Relaxed structures: TlAlPAs

In TlAlPAs, one Tl atom in 8 (next to 1 As and 3 P) was replaced by Ti, Cd or Sn. All runs used one cell of 32 atoms, in which the atoms and the lattice relaxed.

TlAlPAs (R3m), relaxed in PBE:
{"group": "R3m", "cell": {"a": 4.176, "c": 41.164}, "sites": [["Al", "3a", 0, 0, 0.2542], ["Al", "3a", 0, 0, 0.9955], ["As", "3a", 0, 0, 0.0554], ["As", "3a", 0, 0, 0.569], ["P", "3a", 0, 0, 0.3124], ["P", "3a", 0, 0, 0.8122], ["Tl", "3a", 0, 0, 0.5025], ["Tl", "3a", 0, 0, 0.7489]]}

Ti substituting for Tl (next to 1 As and 3 P) in TlAlPAs (R3m), 1 in 8, spin-polarized, relaxed in PBE:
{"group": "R3m", "cell": {"a": 8.3, "c": 41.073}, "sites": [["Al", "3a", 0, 0, 0.2457], ["Al", "3a", 0, 0, 0.5045], ["Al", "9b", 0.1668, 0.3336, 0.8379], ["Al", "9b", 0.1677, 0.3354, 0.5796], ["As", "3a", 0, 0, 0.4438], ["As", "3a", 0, 0, 0.9344], ["As", "9b", 0.0003, 0.5001, 0.9308], ["As", "9b", 0.0009, 0.5004, 0.4447], ["P", "3a", 0, 0, 0.1875], ["P", "3a", 0, 0, 0.688], ["P", "9b", 0.0242, 0.5121, 0.6868], ["P", "9b", 0.167, 0.3341, 0.5212], ["Ti", "3a", 0, 0, 0.9976], ["Tl", "3a", 0, 0, 0.7509], ["Tl", "9b", 0.0017, 0.5008, 0.9975], ["Tl", "9b", 0.0027, 0.5013, 0.7507]]}

Cd substituting for Tl (next to 1 As and 3 P) in TlAlPAs (R3m), 1 in 8, spin-polarized, relaxed in PBE:
{"group": "R3m", "cell": {"a": 8.29, "c": 41.297}, "sites": [["Al", "3a", 0, 0, 0.2465], ["Al", "3a", 0, 0, 0.505], ["Al", "9b", 0, 0.5, 0.505], ["Al", "9b", 0.1682, 0.3364, 0.5796], ["As", "3a", 0, 0, 0.4449], ["As", "3a", 0, 0, 0.9316], ["As", "9b", 0.167, 0.334, 0.2649], ["As", "9b", 0.1675, 0.3351, 0.7783], ["Cd", "3a", 0, 0, 0.9955], ["P", "3a", 0, 0, 0.1882], ["P", "3a", 0, 0, 0.6876], ["P", "9b", 0.0007, 0.5003, 0.188], ["P", "9b", 0.0103, 0.5051, 0.6873], ["Tl", "3a", 0, 0, 0.7502], ["Tl", "9b", 0.0055, 0.5028, 0.998], ["Tl", "9b", 0.1674, 0.3348, 0.0826]]}

Sn substituting for Tl (next to 1 As and 3 P) in TlAlPAs (R3m), 1 in 8, relaxed in PBE:
{"group": "R3m", "cell": {"a": 8.358, "c": 41.304}, "sites": [["Al", "3a", 0, 0, 0.2548], ["Al", "3a", 0, 0, 0.9955], ["Al", "9b", 0.1667, 0.3335, 0.3287], ["Al", "9b", 0.1674, 0.3349, 0.5877], ["As", "3a", 0, 0, 0.0556], ["As", "3a", 0, 0, 0.5679], ["As", "9b", 0.1669, 0.3337, 0.9029], ["As", "9b", 0.1671, 0.3342, 0.3883], ["P", "3a", 0, 0, 0.3125], ["P", "3a", 0, 0, 0.8117], ["P", "9b", 0.0009, 0.5005, 0.3122], ["P", "9b", 0.1687, 0.3373, 0.1459], ["Sn", "3a", 0, 0, 0.5016], ["Tl", "3a", 0, 0, 0.7484], ["Tl", "9b", 0.0042, 0.5021, 0.5033], ["Tl", "9b", 0.1678, 0.3357, 0.0817]]}
